Relaxed structures: Mo3Si

Shear strain was applied to Mo3Si between [110] and [001]. The strain is the decrease of the right angle between them, in hundredths of a radian. Only the atoms relaxed in the strained cells.

Mo3Si (Pm-3n), +1.5% shear strain between [110] and [001], relaxed in PBEsol (VASP):
{"group": "C2/c", "cell": {"a": 6.88, "b": 6.879, "c": 4.865, "beta": 90.86}, "sites": [["Mo", "4e", 0, 0.4998, 0.25], ["Mo", "8f", 0.125, 0.125, 0.0002], ["Si", "4d", 0.25, 0.25, 0.5]]}

Mo3Si (Pm-3n), +3% shear strain between [110] and [001], relaxed in PBEsol (VASP):
{"group": "C2/c", "cell": {"a": 6.88, "b": 6.879, "c": 4.865, "beta": 91.72}, "sites": [["Mo", "4e", 0, 0.0004, 0.25], ["Mo", "8f", 0.125, 0.375, 0.0004], ["Si", "4d", 0.25, 0.25, 0.5]]}

Mo3Si (Pm-3n), +4.5% shear strain between [110] and [001], relaxed in PBEsol (VASP):
{"group": "C2/c", "cell": {"a": 6.881, "b": 6.879, "c": 4.866, "beta": 92.58}, "sites": [["Mo", "4e", 0, 0.0006, 0.25], ["Mo", "8f", 0.125, 0.3749, 0.0006], ["Si", "4d", 0.25, 0.25, 0.5]]}
